Trigonal Sb5Al2P2As5 from first principles

Sb5Al2P2As5 was modelled from In5Al2P2As5 (R3m; itself made from InAs by substitution) by replacing In by Sb.

Method
VASP relaxed the cell in PBEsol, with PBE PAW potentials (Al, P, As, Sb), a 450 eV cutoff, Gaussian smearing of 0.1 eV. A copy was also relaxed with the machine-learned potential MACE-MPA-0 and r2SCAN (VASP).

Computing times, on virtual CPUs of a shared server
Method | k-points | One run
PBEsol (VASP) | 9×9×9 | 4 min on 6 CPUs
r2SCAN (VASP) | 9×9×9 | 20 min on 16 CPUs
MACE-MPA-0 | n/a | under 1 s on 1 CPU
One run is the wall time to compute the 14-atom cell from scratch, at fixed geometry with those k-points, plus any analysis of its bands, orbitals and charges, which differs between methods.

An atom moved by 1.1 Å as the cell relaxed, so its bonds may not be those that it was built with. The cell's proportions changed by 40% as it relaxed. A machine-learned potential finds that this structure, once disturbed, distorts and gains at least 94 meV per atom. The density of states is a broadened average over interpolated bands, and can be 20% or more from the value at the Fermi level itself. The formation energy's elemental references include orthorhombic P.

Structure
data_Sb5Al2P2As5
_symmetry_space_group_name_H-M 'R3m'
_symmetry_Int_Tables_number 160
_cell_length_a 3.882
_cell_length_b 3.882
_cell_length_c 93.418
_cell_angle_alpha 90
_cell_angle_beta 90
_cell_angle_gamma 120
loop_
_atom_site_label
_atom_site_fract_x
_atom_site_fract_y
_atom_site_fract_z
Al1 0 0 0.1118
Al2 0 0 0.8143
P1 0 0 0.0071
P2 0 0 0.7219
As1 0 0 0.436
As2 0 0 0.1387
As3 0 0 0.8414
As4 0 0 0.5626
As5 0 0 0.2862
Sb1 0 0 0.6885
Sb2 0 0 0.4035
Sb3 0 0 0.524
Sb4 0 0 0.2453
Sb5 0 0 0.9688

Properties
Property | PBEsol | MACE-MPA-0 | r2SCAN
Formation energy (eV/atom) | 0.087 | −0.007 | n/a
Volume per atom (Å³) | 29.03 | 31.27 | 31.47
Density of states within 0.4 eV of E_F (states/eV per atom) | 0.28 | n/a | 0.26

It has no band gap in PBEsol.

Stability
At 0 K, MACE-MPA-0 finds a vibration that is very soft or unstable. In PBEsol it is unstable against its elements.